Tetragonal Sn2NbTe2 from first principles

Sn2NbTe2 was derived from Hf2NbTe2 (I4/mmm) by replacing Hf by Sn.

We optimised the atoms and lattice with plane-wave rVV10 in our DFT code, keeping the symmetry. For comparison we relaxed it with the hybrid HSE06+D3(BJ) (our DFT code), r2SCAN+D3(BJ) (our DFT code) and LDA (VASP).

Computing times, on virtual CPUs of a shared Intel Xeon server
Method | k-points | One run
rVV10 (our DFT code) | 10×10×10 | 96 s on 1 CPU
LDA (VASP) | 10×10×10 | not given
r2SCAN+D3(BJ) (our DFT code) | 10×10×10 | 45 s on 1 CPU
HSE06+D3(BJ) (our DFT code) | 8×8×8 | 54 s on 8 CPUs
PBEsol+DMFT (w2dynamics) | 10×10×10 | not given
One run is the wall time to compute the 5-atom cell from scratch, at fixed geometry with those k-points, plus any analysis of its bands, orbitals and charges, which differs between methods. DMFT's k-points and times are for primitive cells, which can have fewer atoms, and one run covers its bands and all the iterations of its loop.

HSE06+D3(BJ) (our DFT code): In tests on layered crystals, this functional made a layer's own lattice about 1% too small, and put the layers about 3% too close. HSE06+D3(BJ) tends to make a metal's bands too wide and its moments too large, so a GGA is often nearer to measurement. The density of states is a broadened average over interpolated bands, and can be 20% or more from the value at the Fermi level itself. The geometry comes from the rVV10 functional, which tends to make lattice constants too large, by up to about 3%.

data_Sn2NbTe2
_symmetry_space_group_name_H-M 'I4/mmm'
_symmetry_Int_Tables_number 139
_cell_length_a 3.798
_cell_length_b 3.798
_cell_length_c 18.412
_cell_angle_alpha 90
_cell_angle_beta 90
_cell_angle_gamma 90
loop_
_atom_site_label
_atom_site_fract_x
_atom_site_fract_y
_atom_site_fract_z
Nb1 0 0 0
Te1 0 0 0.1683
Sn1 0 0 0.4196

Property | rVV10 | HSE06+D3(BJ) | r2SCAN+D3(BJ) | LDA
Formation energy (eV/atom) | 0.057 | −0.108 | −0.016 | −0.068
Volume per atom (Å³) | 26.56 | 22.95 | 25.08 | 24.06
Bulk modulus (GPa) | 42 | n/a | 47 | n/a
Density of states at E_F (states/eV per atom) | 0.64 | 0.41 | 0.54 | 0.58
Shear modulus (GPa) | 22 | n/a | 28 | n/a
Highest phonon at Γ (cm⁻¹) | 164 | 199 | 174 | n/a

It has no band gap in rVV10, and the states at the Fermi level are mainly Te p and Nb d. It has none in HSE06+D3(BJ) either. VdW-DF2 in the program VASP disagrees on the volume per atom, giving 29.79 Å³. Dynamical mean-field theory (PBEsol+DMFT in w2dynamics; U = 3 eV and J = 0.48 eV on Nb d; a static U of 2 eV on Te p) describes the paramagnet at 600 K. Such results depend on U and J, and some true Mott insulators stay metals. The paramagnet is a Fermi liquid. It has a mass enhancement of 1.1 and no large unscreened d moment.

At 0 K, rVV10 finds no imaginary vibration at the zone centre. In rVV10 it is unstable against its elements.